Crystal record: HgCdSeTe (Pmn21)

HgCdSeTe was derived from HgZnSeTe (Pmn21; itself made from HgTe by substitution) by replacing Zn by Cd.

Method
Structure relaxed by r2SCAN in the program VASP. Also run on that structure: the hybrid HSE06 (VASP). Relaxed separately: PBEsol (VASP) and the machine-learned potential SevenNet-l3i5.

Computing times, on virtual CPUs of a shared Intel Xeon server
Method | k-points | One run
r2SCAN (VASP) | 9×5×7 | not given
r2SCAN (GPAW) | 9×5×7 | 6.5 min on 6 CPUs
PBEsol (VASP) | 9×5×7 | not given
MGGAC (VASP) | 9×5×7 | not given
HSE06 (VASP) | 5×3×4 | not given
SevenNet-l3i5 | n/a | under 1 s on 1 CPU
One run is the wall time to compute the 8-atom cell from scratch, at fixed geometry with those k-points, plus any analysis of its bands, orbitals and charges, which differs between methods.

Spin-orbit coupling is left out of the properties listed below, though the crystal holds Hg and Te.

Structure
{"space_group": "Pmn21 (No. 31)", "abc_angstrom": [4.502, 8.991, 6.352], "angles": [90, 90, 90], "sites": [["Cd", "2a", 0, 0.6108, 0.0198], ["Se", "2a", 0, 0.3833, 0.7489], ["Te", "2a", 0, 0.8643, 0.7502], ["Hg", "2a", 0, 0.1308, 0.9811]]}

Cd has 3 Se at 2.67 to 2.68 and 1 Te at 2.85 Å; Hg has 1 Se at 2.71 and 3 Te at 2.81 to 2.83 Å.

Properties
Method | Band gap (eV) | Formation energy (eV/atom) | Volume per atom (Å³) | Bulk modulus (GPa)
r2SCAN | 0.04 | −0.442 | 32.14 | n/a
HSE06 | 0.43 | n/a | n/a | n/a
PBEsol | 0.00 | −0.325 | 31.33 | n/a
SevenNet-l3i5 | n/a | −0.370 | 33.42 | 37

The r2SCAN gap is so narrow that the bands may be crossed or inverted. MGGAC in the program VASP disagrees on the band gap, giving 0.86 eV.

Stability
At 0 K, SevenNet-l3i5 finds no imaginary vibration in a supercell of 32 atoms.